Relaxed structures: WMoSeTe3

In WMoSeTe3, one Te atom in 12 (site 2 of 3) was replaced by As or I. All runs used one cell of 24 atoms, in which the atoms and the lattice relaxed.

As substituting for Te (site 2 of 3) in WMoSeTe3 (P3m1), 1 in 12, spin-polarized, relaxed in rev-vdW-DF2 (VASP):
{"group": "P3m1", "cell": {"a": 6.934, "c": 13.673}, "sites": [["As", "1a", 0, 0, 0.1156], ["Mo", "1a", 0, 0, 0.7626], ["Mo", "3d", 0.5001, 0.0002, 0.7635], ["Se", "1b", "1/3", "2/3", 0.8802], ["Se", "3d", 0.3316, 0.1658, 0.8805], ["Te", "1a", 0, 0, 0.3848], ["Te", "1b", "1/3", "2/3", 0.6274], ["Te", "3d", 0.3342, 0.1671, 0.6274], ["Te", "3d", 0.5007, 0.0014, 0.3747], ["Te", "3d", 0.5014, 0.0027, 0.1084], ["W", "1b", "1/3", "2/3", 0.2415], ["W", "3d", 0.3147, 0.1573, 0.2415]]}

I substituting for Te (site 2 of 3) in WMoSeTe3 (P3m1), 1 in 12, relaxed in rev-vdW-DF2 (VASP):
{"group": "P3m1", "cell": {"a": 6.948, "c": 13.778}, "sites": [["I", "1a", 0, 0, 0.1152], ["Mo", "1a", 0, 0, 0.7616], ["Mo", "3d", 0.5001, 0.0003, 0.7616], ["Se", "1b", "1/3", "2/3", 0.8777], ["Se", "3d", 0.3332, 0.1666, 0.878], ["Te", "1a", 0, 0, 0.373], ["Te", "1b", "1/3", "2/3", 0.6272], ["Te", "3d", 0.0012, 0.5006, 0.3817], ["Te", "3d", 0.0029, 0.5015, 0.1072], ["Te", "3d", 0.3334, 0.1667, 0.627], ["W", "1b", "1/3", "2/3", 0.2448], ["W", "3d", 0.3512, 0.1756, 0.2447]]}
